YV2O6 (C2)

The starting structure is that of CeTi2O6 (C2/c), with Ti replaced by V, and Ce replaced by Y.

VASP relaxed the atoms and the lattice in PBE+U, with PBE PAW potentials (O, V_pv, Y_sv), a 520 eV cutoff, Gaussian smearing of 0.05 eV, U = 3.25 eV on V d and 4×4×5 k-points along the computed cell's own vectors. r2SCAN was run once at that geometry, with no U, from the same starting spins. The spins are collinear and spin–orbit coupling is left out, so no moment has an orbital part. An atom's moment is the part within a sphere round it, so the atoms' moments needn't add up to the cell's. In a test, such moments on V to Ni lay typically 0.2 to 0.4 μB from measured ordered moments. In a test, a search of spin orders like the one below ended with antiparallel spins for three in four known antiferromagnets, and with parallel ones for seven in eight ferromagnets.

Computing times, on virtual CPUs of a shared server
Method | k-points | Work | Runs | Total CPU time
PBE+U (VASP) | 4×4×5 | 1 cell of 18 atoms, relaxed | 22 | 9.7 h
r2SCAN (VASP) | 4×4×5 | 1 cell of 18 atoms, fixed geometry | 1 | 76 min
A total includes any relaxation, mostly from another method's geometry, and further runs for band edges, spin states, other properties or references, whose cells and meshes can differ.

The PBE+U formation energy is against the pure elements, each relaxed by the same method but with no U on V. It includes the fitted corrections of Wang et al. (2021) that the Materials Project uses: −0.687 eV for each O and −1.700 eV for each V. In a test on known compounds, such values lay typically 0.05 eV per atom from measured enthalpies, and over 0.18 in one case of ten. It doesn't show whether the crystal is stable against other compounds.

The crystal is monoclinic, C2 (No. 5), with a = 10.636 Å, b = 8.543 Å, c = 5.112 Å, β = 114.6°. These and the sites are of the conventional cell, and the computed one has 18 atoms.

Element | Site | Position | Spin moment in PBE+U (μB) | Spin moment in r2SCAN (μB)
O | 4c | 0.3610, 0.2395, 0.2209 | −0.05 | −0.06
O | 4c | 0.1401, 0.2610, 0.2912 | −0.01 | −0.02
O | 4c | 0.1377, 0.4067, 0.8069 | −0.01 | −0.01
O | 4c | 0.1341, 0.5824, 0.2738 | −0.02 | −0.02
O | 4c | 0.3574, 0.4549, 0.6076 | −0.02 | −0.03
O | 4c | 0.3610, 0.5408, 0.1154 | −0.01 | −0.01
V | 4c | 0.2645, 0.0826, 0.2790 | 1.00 | 0.91
V | 4c | 0.2217, 0.4234, 0.2021 | 0.09 | 0.19
Y | 2a | 0, 0.8144, 0 | 0.00 | 0.00
Y | 2b | 0, 0.1856, 1/2 | 0.01 | 0.01

Net spin moment of the 18-atom cell: PBE+U gives 2.00 μB, r2SCAN gives 2.00 μB
Formation energy: PBE+U gives −2.899 eV/atom
Volume: PBE+U gives 11.73 Å³ per atom

In PBE+U the state given has parallel spins, and a gap at the computed k-points. Its spins started with sizes of 3 μB on V. The crystal was first relaxed from a start with parallel spins, and two other patterns of signs were then tried at that geometry. The first state was taken further. The nearest other had antiparallel spins that cancel, and lay 3 meV per atom of V above it. So small a difference leaves the true order open. While the symmetry was kept, the lowest of these states had partly filled d levels and no gap. So it was relaxed again with no symmetry, which lets the d orbitals fill otherwise. That lowered it by 33 meV per atom, and gave the structure and values here. The orders weren't compared again. Any distortions of under 0.02 Å were then averaged out. The crystal started in the space group C2/c and ended in C2. That change may belong to this one state at 0 K, and need not be seen in a sample.